Relaxed structures: NiPt

A uniaxial stress strained NiPt along [0001]. Positive strain is tensile. Indices refer to the conventional cell of the ordered crystal (R-3m). On the cubic axes of the simpler crystal in which Ni and Pt aren't told apart, [0001] is of the type <111>. The atoms and the rest of the lattice relaxed, so that the only stress is the imposed one.

NiPt (R-3m), -1.2% uniaxial strain along [0001], spin-polarized, relaxed in PBEsol (VASP):
{"group": "R-3m", "cell": {"a": 2.687, "c": 12.401}, "sites": [["Ni", "3b", 0, 0, 0.5], ["Pt", "3a", 0, 0, 0]]}

NiPt (R-3m), +1.2% uniaxial strain along [0001], spin-polarized, relaxed in PBEsol (VASP):
{"group": "R-3m", "cell": {"a": 2.671, "c": 12.702}, "sites": [["Ni", "3b", 0, 0, 0.5], ["Pt", "3a", 0, 0, 0]]}

NiPt (R-3m), +2.4% uniaxial strain along [0001], spin-polarized, relaxed in PBEsol (VASP):
{"group": "R-3m", "cell": {"a": 2.664, "c": 12.853}, "sites": [["Ni", "3b", 0, 0, 0.5], ["Pt", "3a", 0, 0, 0]]}

NiPt (R-3m), +2.4% uniaxial strain along [0001], other dimensions held, spin-polarized, relaxed in PBEsol (VASP):
{"group": "R-3m", "cell": {"a": 2.679, "c": 12.853}, "sites": [["Ni", "3b", 0, 0, 0.5], ["Pt", "3a", 0, 0, 0]]}
